Relaxed structures: Pt3Ni2Au

Films of Pt3Ni2Au with (110) faces were cut to different thicknesses. Each has the bulk's composition, and bare surfaces. The in-plane lattice was held at the bulk's, and all atoms relaxed.

The (110) surface of Pt3Ni2Au (P4/mmm), 3.9 Å film, spin-polarized, relaxed in PBEsol (VASP):
12
Lattice="11.2138 0 0 0 3.8538 0 0 0 14.928" pbc="T T F"
Au 5.607 1.927 6.363
Pt 3.59 0 6.543
Pt 7.624 0 6.543
Pt 0 0 6.56
Ni 1.819 1.927 6.641
Ni 9.395 1.927 6.641
Ni 1.819 0 8.287
Ni 9.395 0 8.287
Pt 0 1.927 8.368
Pt 3.59 1.927 8.385
Pt 7.624 1.927 8.385
Au 5.607 0 8.565

The (110) surface of Pt3Ni2Au (P4/mmm), 5.8 Å film, spin-polarized, relaxed in PBEsol (VASP):
18
Lattice="11.2138 0 0 0 3.8538 0 0 0 16.856" pbc="T T F"
Au 5.607 1.927 6.308
Pt 0 0 6.593
Pt 3.526 0 6.554
Pt 7.688 0 6.554
Ni 1.79 1.927 6.649
Ni 9.423 1.927 6.649
Ni 1.791 0 8.428
Au 5.607 0 8.428
Ni 9.423 0 8.428
Pt 0 1.927 8.428
Pt 3.58 1.927 8.428
Pt 7.634 1.927 8.428
Ni 1.79 1.927 10.207
Ni 9.423 1.927 10.207
Pt 0 0 10.263
Pt 3.526 0 10.302
Pt 7.688 0 10.302
Au 5.607 1.927 10.548

The (110) surface of Pt3Ni2Au (P4/mmm), 7.7 Å film, spin-polarized, relaxed in PBEsol (VASP):
24
Lattice="11.2138 0 0 0 3.8538 0 0 0 18.7839" pbc="T T F"
Au 5.607 1.927 6.314
Pt 3.497 0 6.543
Pt 7.717 0 6.543
Pt 0 0 6.624
Ni 1.769 1.927 6.647
Ni 9.445 1.927 6.647
Ni 1.788 0 8.445
Au 5.607 0 8.367
Ni 9.426 0 8.445
Pt 3.536 1.927 8.432
Pt 7.677 1.927 8.432
Pt 0 1.927 8.464
Pt 0 0 10.32
Ni 1.788 1.927 10.339
Ni 9.426 1.927 10.339
Pt 3.536 0 10.352
Pt 7.677 0 10.352
Au 5.607 1.927 10.417
Ni 1.769 0 12.137
Ni 9.445 0 12.137
Pt 0 1.927 12.16
Pt 3.497 1.927 12.241
Pt 7.717 1.927 12.241
Au 5.607 0 12.47
